Relaxed structures: Au4Si

Films of Au4Si with (110) faces were cut to different thicknesses. Each has the bulk's composition, and bare surfaces. The in-plane lattice was held at the bulk's, and all atoms relaxed.

Au4Si (I-42m), relaxed in r2SCAN:
{"group": "I-42m", "cell": {"a": 5.707, "c": 5.534}, "sites": [["Au", "8i", 0.2045, 0.2045, 0.6623], ["Si", "2a", 0, 0, 0]]}

The (110) surface of Au4Si (I-42m), 4.0 Å film, relaxed in r2SCAN:
5
Lattice="4.893 -0.026 0 -1.7387 4.5737 0 0 0 16.2413" pbc="T T F"
Au 2.608 3.76 6.608
Au 4.113 1.685 8.121
Si 1.574 2.269 8.121
Au 0.137 4.443 8.121
Au 2.608 3.76 9.633

The (110) surface of Au4Si (I-42m), 4.0 Å film, relaxed in PBEsol:
5
Lattice="4.8477 0.0009 0 -1.6976 4.5407 0 0 0 16.2413" pbc="T T F"
Au 2.623 3.781 6.643
Au 4.068 1.674 8.121
Si 1.569 2.262 8.121
Au 0.143 4.396 8.121
Au 2.623 3.781 9.598

The (110) surface of Au4Si (I-42m), 8.0 Å film, relaxed in r2SCAN:
10
Lattice="4.893 -0.026 0 -1.7387 4.5737 0 0 0 20.2253" pbc="T T F"
Au 2.629 3.791 6.679
Au 4.068 1.706 7.811
Au 0.172 4.408 7.811
Si 1.531 2.207 8.12
Au 2.639 3.805 9.761
Au 1.062 1.532 10.464
Si 3.108 4.481 12.106
Au 3.488 2.108 12.414
Au 0.752 4.005 12.414
Au 1.052 1.517 13.546

The (110) surface of Au4Si (I-42m), 8.0 Å film, relaxed in PBEsol:
10
Lattice="4.8477 0.0009 0 -1.6976 4.5407 0 0 0 20.2253" pbc="T T F"
Au 2.619 3.776 6.703
Au 4.03 1.686 7.883
Au 0.167 4.365 7.883
Si 1.534 2.211 8.156
Au 2.676 3.858 9.73
Au 1.101 1.587 10.495
Si 3.109 4.482 12.069
Au 3.44 2.095 12.342
Au 0.757 3.956 12.342
Au 1.044 1.505 13.523

The (110) surface of Au4Si (I-42m), 12.0 Å film, relaxed in r2SCAN:
15
Lattice="4.893 -0.026 0 -1.7387 4.5737 0 0 0 24.2094" pbc="T T F"
Au 2.62 3.777 6.657
Au 4.059 1.686 7.796
Au 0.157 4.393 7.796
Si 1.521 2.193 8.078
Au 2.641 3.808 9.724
Au 1.075 1.549 10.438
Si 0.019 0.027 12.105
Au 3.482 2.096 12.105
Au 0.743 3.996 12.105
Au 1.075 1.549 13.772
Au 2.641 3.808 14.486
Si 1.521 2.193 16.131
Au 4.059 1.686 16.414
Au 0.157 4.393 16.414
Au 2.62 3.777 17.553

The (110) surface of Au4Si (I-42m), 12.0 Å film, relaxed in PBEsol:
15
Lattice="4.8477 0.0009 0 -1.6976 4.5407 0 0 0 24.2094" pbc="T T F"
Au 2.617 3.773 6.725
Au 4.016 1.673 7.907
Au 0.16 4.347 7.907
Si 1.52 2.191 8.133
Au 2.661 3.836 9.741
Au 1.091 1.572 10.478
Si 0.022 0.032 12.105
Au 3.439 2.1 12.105
Au 0.762 3.956 12.105
Au 1.091 1.572 13.731
Au 2.661 3.836 14.468
Si 1.52 2.191 16.076
Au 4.016 1.673 16.302
Au 0.16 4.347 16.302
Au 2.617 3.773 17.485

The (110) surface of Au4Si (I-42m), 15.9 Å film, relaxed in r2SCAN:
20
Lattice="4.893 -0.026 0 -1.7387 4.5737 0 0 0 28.1934" pbc="T T F"
Au 2.613 3.768 6.638
Au 4.049 1.675 7.759
Au 0.15 4.379 7.759
Si 1.51 2.178 8.062
Au 2.653 3.825 9.691
Au 1.092 1.575 10.419
Si 0.013 0.018 12.031
Au 3.471 2.087 12.146
Au 0.738 3.982 12.146
Au 1.059 1.527 13.734
Au 2.636 3.8 14.459
Au 4.054 1.683 16.047
Au 0.155 4.387 16.047
Si 1.59 2.292 16.163
Au 2.669 3.848 17.774
Au 1.076 1.551 18.503
Si 3.088 4.452 20.131
Au 3.466 2.079 20.434
Au 0.733 3.975 20.434
Au 1.036 1.494 21.555

The (110) surface of Au4Si (I-42m), 15.9 Å film, relaxed in PBEsol:
20
Lattice="4.8477 0.0009 0 -1.6976 4.5407 0 0 0 28.1934" pbc="T T F"
Au 2.61 3.763 6.745
Au 4.007 1.662 7.909
Au 0.152 4.335 7.909
Si 1.511 2.178 8.161
Au 2.668 3.847 9.741
Au 1.106 1.594 10.506
Si 0.015 0.021 12.068
Au 3.427 2.092 12.18
Au 0.759 3.943 12.18
Au 1.07 1.543 13.724
Au 2.645 3.814 14.47
Au 4.032 1.673 16.013
Au 0.154 4.362 16.013
Si 1.59 2.292 16.126
Au 2.681 3.865 17.687
Au 1.093 1.576 18.453
Si 3.086 4.449 20.032
Au 3.425 2.065 20.285
Au 0.735 3.932 20.285
Au 1.035 1.493 21.449
